Relaxed structures: WMoS3Te

In WMoS3Te, every W atom was replaced by Sn or Re. Each began in the structure of WMoS3Te, and the atoms and the lattice relaxed within its symmetry.

WMoS3Te (P3m1), relaxed in optPBE-vdW (VASP):
{"group": "P3m1", "cell": {"a": 3.295, "c": 13.137}, "sites": [["Mo", "1a", 0, 0, 0.7572], ["S", "1a", 0, 0, 0.1158], ["S", "1c", "2/3", "1/3", 0.6399], ["S", "1c", "2/3", "1/3", 0.8748], ["Te", "1a", 0, 0, 0.3808], ["W", "1c", "2/3", "1/3", 0.2315]]}

WMoS3Te (P3m1), relaxed in r2SCAN+rVV10 (VASP):
{"group": "P3m1", "cell": {"a": 3.262, "c": 12.857}, "sites": [["Mo", "1a", 0, 0, 0.7573], ["S", "1a", 0, 0, 0.1143], ["S", "1c", "2/3", "1/3", 0.6384], ["S", "1c", "2/3", "1/3", 0.8764], ["Te", "1a", 0, 0, 0.3823], ["W", "1c", "2/3", "1/3", 0.2314]]}

SnMoS3Te (P3m1), unstable to distortion according to a learned potential, relaxed in r2SCAN+D3(BJ) (our DFT code):
{"group": "P3m1", "cell": {"a": 3.281, "c": 14.903}, "sites": [["Mo", "1a", 0, 0, 0.7684], ["S", "1a", 0, 0, 0.0745], ["S", "1c", "2/3", "1/3", 0.6664], ["S", "1c", "2/3", "1/3", 0.8701], ["Sn", "1c", "2/3", "1/3", 0.1853], ["Te", "1a", 0, 0, 0.4353]]}

SnMoS3Te (P3m1), unstable to distortion according to a learned potential, relaxed in rVV10 (our DFT code):
{"group": "P3m1", "cell": {"a": 3.345, "c": 14.833}, "sites": [["Mo", "1a", 0, 0, 0.768], ["S", "1a", 0, 0, 0.0737], ["S", "1c", "2/3", "1/3", 0.6644], ["S", "1c", "2/3", "1/3", 0.8714], ["Sn", "1c", "2/3", "1/3", 0.188], ["Te", "1a", 0, 0, 0.4346]]}

SnMoS3Te (P3m1), unstable to distortion according to a learned potential, relaxed in rev-vdW-DF2 (VASP):
{"group": "P3m1", "cell": {"a": 3.283, "c": 14.582}, "sites": [["Mo", "1a", 0, 0, 0.7667], ["S", "1a", 0, 0, 0.0752], ["S", "1c", "2/3", "1/3", 0.6616], ["S", "1c", "2/3", "1/3", 0.8715], ["Sn", "1c", "2/3", "1/3", 0.193], ["Te", "1a", 0, 0, 0.4321]]}

SnMoS3Te (P3m1), unstable to distortion according to a learned potential, relaxed in r2SCAN+rVV10 (VASP):
{"group": "P3m1", "cell": {"a": 3.286, "c": 14.93}, "sites": [["Mo", "1a", 0, 0, 0.7681], ["S", "1a", 0, 0, 0.075], ["S", "1c", "2/3", "1/3", 0.6662], ["S", "1c", "2/3", "1/3", 0.8698], ["Sn", "1c", "2/3", "1/3", 0.1858], ["Te", "1a", 0, 0, 0.4351]]}

SnMoS3Te (P3m1), unstable to distortion according to a learned potential, relaxed in HSE06+D3(BJ) (our DFT code):
{"group": "P3m1", "cell": {"a": 3.217, "c": 14.007}, "sites": [["Mo", "1a", 0, 0, 0.7661], ["S", "1a", 0, 0, 0.0749], ["S", "1c", "2/3", "1/3", 0.6578], ["S", "1c", "2/3", "1/3", 0.8741], ["Sn", "1c", "2/3", "1/3", 0.1962], ["Te", "1a", 0, 0, 0.4309]]}

ReMoS3Te (P3m1), relaxed in rev-vdW-DF2 (VASP):
{"group": "P3m1", "cell": {"a": 3.199, "c": 12.981}, "sites": [["Mo", "1a", 0, 0, 0.7578], ["Re", "1c", "2/3", "1/3", 0.2258], ["S", "1a", 0, 0, 0.112], ["S", "1c", "2/3", "1/3", 0.6375], ["S", "1c", "2/3", "1/3", 0.878], ["Te", "1a", 0, 0, 0.3889]]}

ReMoS3Te (P3m1), relaxed in optPBE-vdW (VASP):
{"group": "P3m1", "cell": {"a": 3.239, "c": 13.328}, "sites": [["Mo", "1a", 0, 0, 0.7578], ["Re", "1c", "2/3", "1/3", 0.2261], ["S", "1a", 0, 0, 0.1157], ["S", "1c", "2/3", "1/3", 0.6405], ["S", "1c", "2/3", "1/3", 0.8749], ["Te", "1a", 0, 0, 0.3851]]}

ReMoS3Te (P3m1), relaxed in r2SCAN+rVV10 (VASP):
{"group": "P3m1", "cell": {"a": 3.206, "c": 13.038}, "sites": [["Mo", "1a", 0, 0, 0.7581], ["Re", "1c", "2/3", "1/3", 0.2258], ["S", "1a", 0, 0, 0.1142], ["S", "1c", "2/3", "1/3", 0.6393], ["S", "1c", "2/3", "1/3", 0.8768], ["Te", "1a", 0, 0, 0.3857]]}
